Crystal record: GeSb2SeTe3 (Cm)

The starting structure is that of GeSb2Te4 (R3m), with 1/4 of the Te replaced by Se in one ordered arrangement.

VASP relaxed the cell in rev-vdW-DF2, with PBE PAW potentials (Ge_d, Se, Sb, Te), a 500 eV cutoff, Gaussian smearing of 0.02 eV. That geometry also served for the hybrid HSE06@PBE (GPAW).

Computing times, on virtual CPUs of a shared server
Method | k-points | One run
rev-vdW-DF2 (VASP) | 6×4×6 | not given
r2SCAN+rVV10 (VASP) | 6×4×6 | not given
HSE06@PBE (GPAW) | 3×2×3 | 9.1 min on 4 CPUs
One run is the wall time to compute the 14-atom cell from scratch, at fixed geometry with those k-points, plus any analysis of its bands, orbitals and charges, which differs between methods.

The HSE06@PBE k-mesh misses a band edge, which was reached by a step of 0.49 eV along the rev-vdW-DF2 bands. Spin-orbit coupling is left out of the properties listed below, though the crystal holds Te.

The crystal is monoclinic (Cm). Its primitive cell in POSCAR format:
GeSb2SeTe3
1.0
0 4.221 0
-0.6448 0 7.2749
13.622 -2.1105 0.0091
Ge Se Sb Te
2 2 4 6
Direct
0.8525 0.2851 0.7049
0.355 0.7829 0.71
0.0685 0.3563 0.1369
0.6988 0.5638 0.3976
0.6401 0.2279 0.2802
0.5022 0.4941 0.0044
0.1423 0.7016 0.2846
0.9979 0.0065 0.9958
0.2997 0.4367 0.5994
0.2025 0.0699 0.405
0.432 0.1463 0.8641
0.8012 0.929 0.6024
0.5707 0.8568 0.1414
0.9367 0.6431 0.8734

Ge has 6 Te at 2.83 to 3.32 Å.

Property | rev-vdW-DF2 | HSE06@PBE
Band gap (eV) | 0.22 | 0.31
Formation energy (eV/atom) | −0.145 | n/a
Volume per atom (Å³) | 29.88 | n/a

The rev-vdW-DF2 gap is so narrow that the bands may be crossed or inverted.